Relaxed structures: Na3InCl6

Films of Na3InCl6 with (0001) faces were cut to different thicknesses. Each has the bulk's composition, and bare surfaces. The in-plane lattice was held at the bulk's, and all atoms relaxed.

Na3InCl6 (P-31c), relaxed in r2SCAN+D4:
{"group": "P-31c", "cell": {"a": 6.853, "c": 12.379}, "sites": [["Cl", "12i", 0.0448, 0.3618, 0.1283], ["In", "2c", "1/3", "2/3", 0.25], ["Na", "2a", 0, 0, 0.25], ["Na", "4f", "1/3", "2/3", 0.5377]]}

The (0001) surface of Na3InCl6 (P-31c), 6.2 Å film, relaxed in HSE06:
10
Lattice="6.9532 0 0 -3.4766 6.0217 0 0 0 18.1967" pbc="T T F"
Na 3.477 2.007 7.115
Cl 0.913 2.176 7.614
Cl -2.049 4.143 7.614
Cl 1.136 5.725 7.614
Na 0 0 9.098
In 0 4.014 9.098
Cl -0.913 2.176 10.583
Cl 2.049 4.143 10.583
Cl -1.136 5.725 10.583
Na 3.477 2.007 11.081

The (0001) surface of Na3InCl6 (P-31c), 6.2 Å film, relaxed in PBEsol:
10
Lattice="6.9044 0 0 -3.4522 5.9794 0 0 0 18.1967" pbc="T T F"
Na 3.452 1.993 7.146
Cl 0.892 2.149 7.61
Cl -2.038 4.133 7.61
Cl 1.145 5.678 7.61
Na 0 0 9.098
In 0 3.986 9.098
Cl -0.892 2.149 10.587
Cl 2.038 4.133 10.587
Cl -1.145 5.678 10.587
Na 3.452 1.993 11.05

The (0001) surface of Na3InCl6 (P-31c), 6.2 Å film, relaxed in r2SCAN:
10
Lattice="6.8942 0 0 -3.4471 5.9706 0 0 0 18.1967" pbc="T T F"
Na 3.447 1.99 7.087
Cl 0.898 2.138 7.607
Cl -2.045 4.124 7.607
Cl 1.147 5.68 7.607
Na 0 0 9.098
In 0 3.98 9.098
Cl -0.898 2.138 10.59
Cl 2.045 4.124 10.59
Cl -1.147 5.68 10.59
Na 3.447 1.99 11.109

The (0001) surface of Na3InCl6 (P-31c), 6.2 Å film, relaxed in r2SCAN+D4:
10
Lattice="6.857 0 0 -3.4285 5.9384 0 0 0 18.1967" pbc="T T F"
Na 3.429 1.979 7.072
Cl 0.89 2.119 7.603
Cl -2.039 4.108 7.603
Cl 1.149 5.65 7.603
Na 0 0 9.098
In 0 3.959 9.098
Cl -0.89 2.119 10.594
Cl 2.039 4.108 10.594
Cl -1.149 5.65 10.594
Na 3.429 1.979 11.125

The (0001) surface of Na3InCl6 (P-31c), 12.4 Å film, relaxed in HSE06:
20
Lattice="6.9532 0 0 -3.4766 6.0217 0 0 0 24.3787" pbc="T T F"
Cl 0.914 2.104 7.505
Cl -2.111 4.178 7.505
Cl 1.197 5.761 7.505
Na 3.477 2.007 8.368
In 0 4.014 8.75
Na 0 0 9.067
Cl -1.154 2.304 10.403
Cl 2.058 3.87 10.403
Cl -0.904 5.869 10.403
Na 3.477 2.007 12.018
Na 0 4.014 12.361
Cl 4.381 0.153 13.976
Cl 1.418 2.152 13.976
Cl 4.631 3.717 13.976
Na 0 0 15.312
In 3.477 2.007 15.629
Na 0 4.014 16.01
Cl 2.279 0.261 16.874
Cl 5.588 1.843 16.874
Cl 2.563 3.918 16.874

The (0001) surface of Na3InCl6 (P-31c), 12.4 Å film, relaxed in PBEsol:
20
Lattice="6.9044 0 0 -3.4522 5.9794 0 0 0 24.3787" pbc="T T F"
Cl 0.901 2.07 7.531
Cl -2.111 4.164 7.531
Cl 1.209 5.725 7.531
Na 3.452 1.993 8.425
In 0 3.986 8.77
Na 0 0 9.117
Cl -1.16 2.285 10.419
Cl 2.053 3.832 10.419
Cl -0.893 5.841 10.419
Na 3.452 1.993 12.032
Na 0 3.986 12.346
Cl 4.345 0.138 13.959
Cl 1.399 2.147 13.959
Cl 4.612 3.694 13.959
Na 0 0 15.262
In 3.452 1.993 15.608
Na 0 3.986 15.954
Cl 2.243 0.254 16.848
Cl 5.563 1.816 16.848
Cl 2.551 3.91 16.848

The (0001) surface of Na3InCl6 (P-31c), 12.4 Å film, relaxed in r2SCAN:
20
Lattice="6.8942 0 0 -3.4471 5.9706 0 0 0 24.3787" pbc="T T F"
Cl 0.92 2.067 7.52
Cl -2.117 4.141 7.52
Cl 1.197 5.734 7.52
Na 3.447 1.99 8.468
In 0 3.98 8.757
Na 0 0 9.097
Cl -1.153 2.265 10.424
Cl 2.062 3.84 10.424
Cl -0.909 5.837 10.424
Na 3.447 1.99 12.034
Na 0 3.98 12.344
Cl 4.356 0.134 13.954
Cl 1.385 2.131 13.954
Cl 4.6 3.706 13.954
Na 0 0 15.282
In 3.447 1.99 15.621
Na 0 3.98 15.91
Cl 2.25 0.237 16.859
Cl 5.564 1.83 16.859
Cl 2.527 3.904 16.859

The (0001) surface of Na3InCl6 (P-31c), 12.4 Å film, relaxed in r2SCAN+D4:
20
Lattice="6.857 0 0 -3.4285 5.9384 0 0 0 24.3787" pbc="T T F"
Cl 0.919 2.049 7.529
Cl -2.114 4.118 7.529
Cl 1.195 5.71 7.529
Na 3.429 1.979 8.495
In 0 3.959 8.766
Na 0 0 9.114
Cl -1.146 2.243 10.437
Cl 2.059 3.825 10.437
Cl -0.913 5.809 10.437
Na 3.429 1.979 12.037
Na 0 3.959 12.342
Cl 4.342 0.129 13.942
Cl 1.37 2.114 13.942
Cl 4.574 3.695 13.942
Na 0 0 15.265
In 3.429 1.979 15.612
Na 0 3.959 15.883
Cl 2.234 0.228 16.849
Cl 5.542 1.82 16.849
Cl 2.509 3.89 16.849

The (0001) surface of Na3InCl6 (P-31c), 18.5 Å film, relaxed in HSE06:
30
Lattice="6.9532 0 0 -3.4766 6.0217 0 0 0 30.5606" pbc="T T F"
Cl 0.901 2.106 7.437
Cl -2.103 4.189 7.437
Cl 1.202 5.749 7.437
Na 3.477 2.007 8.194
In 0 4.014 8.706
Na 0 0 9.01
Cl -1.125 2.301 10.346
Cl 2.047 3.897 10.346
Cl -0.921 5.846 10.346
Na 3.477 2.007 11.795
Na 0 4.014 12.434
Cl 4.551 0.268 13.782
Cl 1.433 1.946 13.782
Cl 4.446 3.808 13.782
Na 0 0 15.28
In 3.477 2.007 15.28
Cl 2.402 0.268 16.779
Cl 5.52 1.946 16.779
Cl 2.507 3.808 16.779
Na 0 4.014 18.127
Na 3.477 2.007 18.766
Cl 1.125 2.301 20.215
Cl -2.047 3.897 20.215
Cl 0.921 5.846 20.215
Na 0 0 21.551
In 0 4.014 21.854
Na 3.477 2.007 22.367
Cl -0.901 2.106 23.123
Cl 2.103 4.189 23.123
Cl -1.202 5.749 23.123

The (0001) surface of Na3InCl6 (P-31c), 18.5 Å film, relaxed in PBEsol:
30
Lattice="6.9044 0 0 -3.4522 5.9794 0 0 0 30.5606" pbc="T T F"
Cl 0.893 2.072 7.495
Cl -2.104 4.17 7.495
Cl 1.211 5.717 7.495
Na 3.452 1.993 8.313
In 0 3.986 8.754
Na 0 0 9.087
Cl -1.128 2.283 10.395
Cl 2.04 3.861 10.395
Cl -0.911 5.815 10.395
Na 3.452 1.993 11.841
Na 0 3.986 12.448
Cl 4.531 0.258 13.786
Cl 1.41 1.926 13.786
Cl 4.415 3.795 13.786
Na 0 0 15.28
In 3.452 1.993 15.28
Cl 2.373 0.258 16.775
Cl 5.494 1.926 16.775
Cl 2.489 3.795 16.775
Na 0 3.986 18.112
Na 3.452 1.993 18.719
Cl 1.128 2.283 20.165
Cl -2.04 3.861 20.165
Cl 0.911 5.815 20.165
Na 0 0 21.474
In 0 3.986 21.807
Na 3.452 1.993 22.248
Cl -0.893 2.072 23.065
Cl 2.104 4.17 23.065
Cl -1.211 5.717 23.065

The (0001) surface of Na3InCl6 (P-31c), 18.5 Å film, relaxed in r2SCAN:
30
Lattice="6.8942 0 0 -3.4471 5.9706 0 0 0 30.5606" pbc="T T F"
Cl 0.912 2.069 7.474
Cl -2.111 4.146 7.474
Cl 1.199 5.726 7.474
Na 3.447 1.99 8.358
In 0 3.98 8.728
Na 0 0 9.053
Cl -1.127 2.264 10.386
Cl 2.05 3.863 10.386
Cl -0.923 5.814 10.386
Na 3.447 1.99 11.842
Na 0 3.98 12.432
Cl 4.525 0.245 13.782
Cl 1.397 1.93 13.782
Cl 4.42 3.796 13.782
Na 0 0 15.28
In 3.447 1.99 15.28
Cl 2.37 0.245 16.778
Cl 5.497 1.93 16.778
Cl 2.474 3.796 16.778
Na 0 3.98 18.129
Na 3.447 1.99 18.718
Cl 1.127 2.264 20.174
Cl -2.05 3.863 20.174
Cl 0.923 5.814 20.174
Na 0 0 21.507
In 0 3.98 21.832
Na 3.447 1.99 22.203
Cl -0.912 2.069 23.087
Cl 2.111 4.146 23.087
Cl -1.199 5.726 23.087

The (0001) surface of Na3InCl6 (P-31c), 18.5 Å film, relaxed in r2SCAN+D4:
30
Lattice="6.857 0 0 -3.4285 5.9384 0 0 0 30.5606" pbc="T T F"
Cl 0.911 2.051 7.489
Cl -2.108 4.124 7.489
Cl 1.197 5.702 7.489
Na 3.429 1.979 8.394
In 0 3.959 8.744
Na 0 0 9.076
Cl -1.119 2.242 10.407
Cl 2.046 3.848 10.407
Cl -0.927 5.786 10.407
Na 3.429 1.979 11.857
Na 0 3.959 12.437
Cl 4.506 0.236 13.783
Cl 1.38 1.918 13.783
Cl 4.4 3.784 13.783
Na 0 0 15.28
In 3.429 1.979 15.28
Cl 2.351 0.236 16.778
Cl 5.477 1.918 16.778
Cl 2.457 3.784 16.778
Na 0 3.959 18.124
Na 3.429 1.979 18.703
Cl 1.119 2.242 20.154
Cl -2.046 3.848 20.154
Cl 0.927 5.786 20.154
Na 0 0 21.485
In 0 3.959 21.816
Na 3.429 1.979 22.167
Cl -0.911 2.051 23.071
Cl 2.108 4.124 23.071
Cl -1.197 5.702 23.071
